Relaxed structures: AlB2N3

Hydrostatic pressure was applied to AlB2N3. The atoms and the lattice relaxed at each pressure.

AlB2N3 (I-4m2), relaxed in LAK (VASP):
{"group": "I-4m2", "cell": {"a": 2.723, "c": 11.927}, "sites": [["Al", "2b", 0, 0, 0.5], ["B", "4e", 0, 0, 0.1752], ["N", "2c", 0, 0.5, 0.25], ["N", "4f", 0, 0.5, 0.6017]]}

AlB2N3 (I-4m2), at 1.5 GPa, relaxed in r2SCAN (VASP):
{"group": "I-4m2", "cell": {"a": 2.708, "c": 11.875}, "sites": [["Al", "2b", 0, 0, 0.5], ["B", "4e", 0, 0, 0.1755], ["N", "2c", 0, 0.5, 0.25], ["N", "4f", 0, 0.5, 0.6021]]}

AlB2N3 (I-4m2), at 1.5 GPa, relaxed in PBEsol (Quantum ESPRESSO):
{"group": "I-4m2", "cell": {"a": 2.702, "c": 11.901}, "sites": [["Al", "2b", 0, 0, 0.5], ["B", "4e", 0, 0, 0.1758], ["N", "2c", 0, 0.5, 0.25], ["N", "4f", 0, 0.5, 0.6032]]}

AlB2N3 (I-4m2), at 1.5 GPa, relaxed in LAK (VASP):
{"group": "I-4m2", "cell": {"a": 2.718, "c": 11.91}, "sites": [["Al", "2b", 0, 0, 0.5], ["B", "4e", 0, 0, 0.1753], ["N", "2c", 0, 0.5, 0.25], ["N", "4f", 0, 0.5, 0.6017]]}

AlB2N3 (I-4m2), at 3 GPa, relaxed in LAK (VASP):
{"group": "I-4m2", "cell": {"a": 2.714, "c": 11.893}, "sites": [["Al", "2b", 0, 0, 0.5], ["B", "4e", 0, 0, 0.1753], ["N", "2c", 0, 0.5, 0.25], ["N", "4f", 0, 0.5, 0.6017]]}

AlB2N3 (I-4m2), at 4.5 GPa, relaxed in r2SCAN (VASP):
{"group": "I-4m2", "cell": {"a": 2.699, "c": 11.842}, "sites": [["Al", "2b", 0, 0, 0.5], ["B", "4e", 0, 0, 0.1755], ["N", "2c", 0, 0.5, 0.25], ["N", "4f", 0, 0.5, 0.6022]]}

AlB2N3 (I-4m2), at 4.5 GPa, relaxed in PBEsol (Quantum ESPRESSO):
{"group": "I-4m2", "cell": {"a": 2.693, "c": 11.867}, "sites": [["Al", "2b", 0, 0, 0.5], ["B", "4e", 0, 0, 0.1759], ["N", "2c", 0, 0.5, 0.25], ["N", "4f", 0, 0.5, 0.6033]]}

AlB2N3 (I-4m2), at 4.5 GPa, relaxed in LAK (VASP):
{"group": "I-4m2", "cell": {"a": 2.709, "c": 11.876}, "sites": [["Al", "2b", 0, 0, 0.5], ["B", "4e", 0, 0, 0.1753], ["N", "2c", 0, 0.5, 0.25], ["N", "4f", 0, 0.5, 0.6018]]}
